Relaxed structures: Co5Ga3

One point defect at a time was put into Co5Ga3: Co vacancy (site 2 of 3); Ga vacancy (14-fold site). The perfect cell has 32 atoms. Its lattice was held, and the atoms relaxed.

A neutral Co vacancy (site 2 of 3) in Co5Ga3 (Cmmm), 32-atom cell, spin-polarized, relaxed in r2SCAN:
{"group": "C2/m", "cell": {"a": 11.384, "b": 8.062, "c": 9.879, "beta": 125.18}, "sites": [["Co", "2a", 0, 0, 0], ["Co", "2b", 0, 0.5, 0], ["Co", "2c", 0, 0, 0.5], ["Co", "4i", 0.2448, 0, 0.5003], ["Co", "4i", 0.2482, 0.5, 0.7458], ["Co", "4i", 0.2489, 0.5, 0.2493], ["Co", "4i", 0.25, 0, 0.0014], ["Co", "8j", 0.1264, 0.2524, 0.253], ["Co", "8j", 0.1297, 0.2488, 0.7526], ["Ga", "4i", 0.0006, 0, 0.7503], ["Ga", "4i", 0.0015, 0.5, 0.7425], ["Ga", "8j", 0.1234, 0.2598, 0.5041], ["Ga", "8j", 0.1256, 0.2506, 0.0036]]}

A neutral Co vacancy (site 2 of 3) in Co5Ga3 (Cmmm), 32-atom cell, spin-polarized, relaxed in PBEsol:
{"group": "C2/m", "cell": {"a": 11.493, "b": 7.898, "c": 9.789, "beta": 125.95}, "sites": [["Co", "2a", 0, 0, 0], ["Co", "2b", 0, 0.5, 0], ["Co", "2c", 0, 0, 0.5], ["Co", "4i", 0.2433, 0, 0.5015], ["Co", "4i", 0.2457, 0.5, 0.7428], ["Co", "4i", 0.2478, 0.5, 0.9947], ["Co", "4i", 0.2489, 0.5, 0.2483], ["Co", "8j", 0.1231, 0.252, 0.2531], ["Co", "8j", 0.1265, 0.2461, 0.7541], ["Ga", "4i", 0.0009, 0, 0.751], ["Ga", "4i", 0.0015, 0.5, 0.7396], ["Ga", "8j", 0.1254, 0.2624, 0.51], ["Ga", "8j", 0.1281, 0.2506, 0.0091]]}

A neutral Ga vacancy (14-fold site) in Co5Ga3 (Cmmm), 32-atom cell, spin-polarized, relaxed in PBEsol:
{"group": "Fmm2", "cell": {"a": 7.898, "b": 11.493, "c": 15.849}, "sites": [["Co", "8b", 0.25, 0.25, 0.4973], ["Co", "8c", 0, 0.1205, 0.2556], ["Co", "8c", 0, 0.1217, 0.0008], ["Co", "8c", 0, 0.126, 0.5009], ["Co", "8c", 0, 0.1262, 0.7496], ["Co", "8d", 0.2452, 0, 0.2517], ["Co", "16e", 0.247, 0.1228, 0.3736], ["Co", "16e", 0.2493, 0.1247, 0.6243], ["Ga", "4a", 0, 0, 0.1303], ["Ga", "4a", 0, 0, 0.6289], ["Ga", "4a", 0, 0, 0.8705], ["Ga", "8b", 0.25, 0.25, 0.2496], ["Ga", "8c", 0, 0.2483, 0.1218], ["Ga", "8c", 0, 0.2488, 0.3799], ["Ga", "8d", 0.2435, 0, 0.497]]}
